Crystal record: TaMoCN (R3m)

This crystal was derived from TaNbCN (R3m; itself made from NbN by substitution) by replacing Nb by Mo.

How was it computed?
We optimised the atoms and lattice with plane-wave r2SCAN in our DFT code, keeping the symmetry. For comparison we relaxed it with the hybrid HSE06 (our DFT code).

Computing times, on virtual CPUs of a shared AMD EPYC server
Method | k-points | One run
r2SCAN (our DFT code) | 13×13×13 | 56 s on 1 CPU
r2SCAN+SOC (our DFT code) | 13×13×13 | 2.3 min on 2 CPUs
HSE06 (our DFT code) | 11×11×11 | 33 s on 4 CPUs
RPA@r2SCAN (VASP) | n/a | not given
PBEsol+DMFT (w2dynamics) | 16×16×16 | not given
One run is the wall time to compute the 4-atom cell from scratch, at fixed geometry with those k-points, plus any analysis of its bands, orbitals and charges, which differs between methods. The RPA's time for a cell covers about twenty starts of its program, on the primitive cell and several k-meshes, which count as one run. DMFT's k-points and times are for primitive cells, which can have fewer atoms, and one run covers its bands and all the iterations of its loop.

The formation energy's elemental references include diamond-cubic C. The plasma energy is the unscreened one, from the bands' slopes on the Fermi surface, which was sampled on a fine grid of its own, and not on the k-mesh. It is not the plasmon's energy, which is shifted by transitions between bands. Among metals that have been measured, Drude fits to optical data mostly come within 10% of such values for simple and noble metals. They are up to about 40% lower for transition metals and their compounds, and lower still for strongly correlated ones. The mean over directions is a root mean square, and can be far from the value in any one direction: here the values in the basal plane and along c differ by a factor of up to 2.7. Spin-orbit coupling can matter with Ta: in tests on metals with 5d elements, it lowered the plasma energy by 5% typically and 17% at most. The product ρλ of resistivity and mean free path follows from the Fermi surface alone, which was sampled on a fine grid of its own, and not on the k-mesh. It assumes one mean free path λ for all electrons, and gives neither ρ nor λ by itself. The smaller it is, the less resistivity a thin film's or wire's surfaces add. As a guide to real films it is rough: among metals that have been measured, fits to resistivity against thickness match it for some, and are larger for most, at times tenfold. The mean over directions is a harmonic one, and can be far from the value in any one direction: here the values in the basal plane and along c differ by a factor of up to 5.3. Spin-orbit coupling can matter with Ta: in tests on W and Pt, it raised ρλ by 10 to 25%. HSE06 tends to make a metal's bands too wide and its moments too large, so a GGA is often nearer to measurement.

Where are the atoms?
data_TaMoCN
_symmetry_space_group_name_H-M 'R3m'
_symmetry_Int_Tables_number 160
_cell_length_a 3.118
_cell_length_b 3.118
_cell_length_c 15.426
_cell_angle_alpha 90
_cell_angle_beta 90
_cell_angle_gamma 120
loop_
_atom_site_label
_atom_site_fract_x
_atom_site_fract_y
_atom_site_fract_z
C1 0 0 0.5009
N1 0 0 0.008
Mo1 0 0 0.2361
Ta1 0 0 0.755

What does the calculation predict?
Property | r2SCAN | HSE06
Formation energy (eV/atom) | −0.552 | −0.475
Volume per atom (Å³) | 10.83 | 10.65
Drude plasma energy (mean over directions), in eV | 5.58 | n/a
Resistivity times mean free path, ρλ (mean over directions), in 10⁻¹⁶ Ω m² | 10.07 | n/a

It has no band gap in r2SCAN, and the states at the Fermi level are mainly Mo d. It has none in HSE06 either. Dynamical mean-field theory (PBEsol+DMFT in w2dynamics; U = 3.7 eV and J = 0.53 eV on Mo d; a static U of 6 eV on N p) describes the paramagnet at 600 K. Such results depend on U and J, and some true Mott insulators stay metals. The paramagnet is a Fermi liquid. It has a mass enhancement of 1.1 and no large unscreened d moment.

What is known of its stability?
At 0 K, PBEsol in our DFT code finds an imaginary vibration in a supercell of 500 atoms, which may only come from too few k-points, though HSE06 finds no imaginary vibration at the zone centre. The RPA's numerical error is about 5 meV per atom in a crystal with a clear gap and 15 in one without, or at times three times that, so it doesn't resolve smaller differences. In RPA@r2SCAN (VASP), at the r2SCAN geometry, this crystal's formation energy from the elements is −0.496 eV/atom.